Relaxed structures: YCd2SbO6

One point defect at a time was put into YCd2SbO6: Y vacancy; Cd vacancy (site 2 of 2); Sb vacancy. The perfect cell has 40 atoms. Its lattice was held, and the atoms relaxed.

A neutral Y vacancy in YCd2SbO6 (R3), 40-atom cell, spin-polarized, relaxed in r2SCAN:
{"group": "R3", "cell": {"a": 11.202, "c": 14.558}, "sites": [["Cd", "3a", 0, 0, 0.1779], ["Cd", "3a", 0, 0, 0.7277], ["Cd", "9b", 0.012, 0.5048, 0.7283], ["Cd", "9b", 0.1633, 0.8285, 0.5613], ["O", "9b", 0.0002, 0.3057, 0.7674], ["O", "9b", 0.0042, 0.811, 0.7712], ["O", "9b", 0.0177, 0.8569, 0.4372], ["O", "9b", 0.0355, 0.2117, 0.9328], ["O", "9b", 0.0385, 0.689, 0.9272], ["O", "9b", 0.1475, 0.0148, 0.5943], ["O", "9b", 0.1596, 0.4839, 0.9134], ["O", "9b", 0.182, 0.1453, 0.0965], ["Sb", "3a", 0, 0, 0.5074], ["Sb", "9b", 0.0007, 0.4981, 0.5056], ["Y", "9b", 0.0059, 0.5033, 0.0015]]}

A neutral Y vacancy in YCd2SbO6 (R3), 40-atom cell, spin-polarized, relaxed in PBEsol:
{"group": "R3", "cell": {"a": 11.167, "c": 14.547}, "sites": [["Cd", "3a", 0, 0, 0.1786], ["Cd", "3a", 0, 0, 0.7275], ["Cd", "9b", 0.012, 0.5051, 0.7271], ["Cd", "9b", 0.1636, 0.8285, 0.5597], ["O", "9b", 0.003, 0.8107, 0.7709], ["O", "9b", 0.0175, 0.8555, 0.437], ["O", "9b", 0.0271, 0.359, 0.4341], ["O", "9b", 0.0343, 0.2106, 0.9333], ["O", "9b", 0.0371, 0.6887, 0.9283], ["O", "9b", 0.1479, 0.014, 0.5949], ["O", "9b", 0.1609, 0.4858, 0.9144], ["O", "9b", 0.1807, 0.1451, 0.0964], ["Sb", "3a", 0, 0, 0.5074], ["Sb", "9b", 0.0005, 0.4975, 0.506], ["Y", "9b", 0.006, 0.5027, 0.0011]]}

A neutral Cd vacancy (site 2 of 2) in YCd2SbO6 (R3), 40-atom cell, spin-polarized, relaxed in r2SCAN:
{"group": "R3", "cell": {"a": 11.202, "c": 14.558}, "sites": [["Cd", "3a", 0, 0, 0.2291], ["Cd", "9b", 0.1662, 0.8324, 0.0623], ["Cd", "9b", 0.1678, 0.8297, 0.5503], ["O", "9b", 0.0013, 0.7942, 0.7738], ["O", "9b", 0.01, 0.3102, 0.7669], ["O", "9b", 0.0253, 0.8648, 0.4264], ["O", "9b", 0.0334, 0.6842, 0.9287], ["O", "9b", 0.0361, 0.1898, 0.9281], ["O", "9b", 0.1496, 0.4657, 0.9271], ["O", "9b", 0.1508, 0.012, 0.5784], ["O", "9b", 0.1676, 0.1414, 0.1045], ["Sb", "3a", 0, 0, 0.5007], ["Sb", "9b", 0.1677, 0.8308, 0.8418], ["Y", "3a", 0, 0, 0.0005], ["Y", "9b", 0.1715, 0.3489, 0.3335]]}

A neutral Cd vacancy (site 2 of 2) in YCd2SbO6 (R3), 40-atom cell, spin-polarized, relaxed in PBEsol:
{"group": "R3", "cell": {"a": 11.167, "c": 14.547}, "sites": [["Cd", "3a", 0, 0, 0.228], ["Cd", "9b", 0.1665, 0.8324, 0.0618], ["Cd", "9b", 0.1673, 0.8296, 0.5494], ["O", "9b", 0.0006, 0.7951, 0.7732], ["O", "9b", 0.0089, 0.3106, 0.7667], ["O", "9b", 0.025, 0.8635, 0.4263], ["O", "9b", 0.0326, 0.684, 0.9297], ["O", "9b", 0.0346, 0.1891, 0.9286], ["O", "9b", 0.1502, 0.4667, 0.9276], ["O", "9b", 0.1511, 0.0113, 0.5791], ["O", "9b", 0.1661, 0.1415, 0.1043], ["Sb", "3a", 0, 0, 0.5007], ["Sb", "9b", 0.1669, 0.8306, 0.8415], ["Y", "3a", 0, 0, 0.0006], ["Y", "9b", 0.1722, 0.3492, 0.3338]]}

A neutral Sb vacancy in YCd2SbO6 (R3), 40-atom cell, spin-polarized, relaxed in r2SCAN:
{"group": "R3", "cell": {"a": 11.202, "c": 14.558}, "sites": [["Cd", "3a", 0, 0, 0.22], ["Cd", "3a", 0, 0, 0.7355], ["Cd", "9b", 0.0048, 0.4994, 0.7225], ["Cd", "9b", 0.166, 0.8299, 0.5501], ["O", "9b", 0.0021, 0.8026, 0.7696], ["O", "9b", 0.0052, 0.3095, 0.7649], ["O", "9b", 0.024, 0.1518, 0.6196], ["O", "9b", 0.0255, 0.8301, 0.4357], ["O", "9b", 0.0347, 0.1863, 0.9213], ["O", "9b", 0.0396, 0.6878, 0.9226], ["O", "9b", 0.1486, 0.4676, 0.9228], ["O", "9b", 0.1698, 0.1386, 0.0976], ["Sb", "9b", 0.1672, 0.3366, 0.8368], ["Y", "3a", 0, 0, 0.9967], ["Y", "9b", 0.1714, 0.825, 0.3249]]}

A neutral Sb vacancy in YCd2SbO6 (R3), 40-atom cell, spin-polarized, relaxed in PBEsol:
{"group": "R3", "cell": {"a": 11.167, "c": 14.547}, "sites": [["Cd", "3a", 0, 0, 0.2154], ["Cd", "3a", 0, 0, 0.6995], ["Cd", "9b", 0.0098, 0.5026, 0.7276], ["Cd", "9b", 0.0196, 0.5114, 0.2213], ["O", "9b", 0.0124, 0.8221, 0.7627], ["O", "9b", 0.0169, 0.8303, 0.4409], ["O", "9b", 0.0225, 0.187, 0.9263], ["O", "9b", 0.0252, 0.3543, 0.4357], ["O", "9b", 0.0358, 0.6959, 0.9245], ["O", "9b", 0.1529, 0.4691, 0.9245], ["O", "9b", 0.1603, 0.0265, 0.5999], ["O", "9b", 0.1726, 0.1355, 0.0982], ["Sb", "9b", 0.0033, 0.4959, 0.5046], ["Y", "3a", 0, 0, 0.9941], ["Y", "9b", 0.0093, 0.5113, 0.0032]]}
